Computed properties of In2GaAl2PAs4 (Cm)

This crystal was built from In3Al2PAs4 (Cm; itself made from InAs by substitution) by replacing 33.3% of the In by Ga in an ordered pattern.

Structure relaxed by PBE in the program VASP. Also run on that structure: the hybrid PBE0@PBE (GPAW). Relaxed separately: the machine-learned potential PET-OMAD-S.

Computing times, on virtual CPUs of a shared server
Method | k-points | One run
PBE (VASP) | 6×6×6 | not given
r2SCAN (GPAW) | 6×6×6 | 15 min on 8 CPUs
PBE0@PBE (GPAW) | 3×3×3 | 7.6 min on 2 CPUs
PET-OMAD-S | n/a | under 1 s on 1 CPU
One run is the wall time to compute the 10-atom cell from scratch, at fixed geometry with those k-points, plus any analysis of its bands, orbitals and charges, which differs between methods.

The formation energy's elemental references include orthorhombic P.

The crystal is monoclinic (Cm). Its primitive cell in POSCAR format:
In2GaAl2PAs4
1.0
0 -4.1417 0
-6.8781 2.0708 -0.0097
-1.8884 2.0708 -8.8362
Al P As Ga In
2 1 4 1 2
Direct
0.5975 0.0387 0.1564
0.2021 0.8461 0.5582
0.2096 0.6202 0.7989
0.9996 0.982 0.0173
0.611 0.8115 0.4104
0.7838 0.394 0.1735
0.3944 0.1898 0.599
0.7963 0.6558 0.9368
0.3967 0.4541 0.3394
0.009 0.2578 0.7603

At 0 K, PET-OMAD-S finds no imaginary vibration in a supercell of 80 atoms. Its PBE energy of mixing from In3Al2PAs4 and Ga3Al2PAs4 in the Cm structure is +8 meV/atom.

Band gap (eV): PBE gives 0.52, PBE0@PBE gives 1.87
Formation energy (eV/atom): PBE gives −0.354, PET-OMAD-S gives −0.314
Volume per atom (Å³): PBE gives 25.16, PET-OMAD-S gives 24.24
Bulk modulus (GPa): PET-OMAD-S gives 63
Harmonic-mean electron mass (m_e): PBE gives 0.047
Harmonic-mean hole mass (m_e): PBE gives 0.11

In PBE the gap is direct; the valence edge is mainly As p. The tight-binding model GFN1-xTB has no result, as it failed a test of convergence.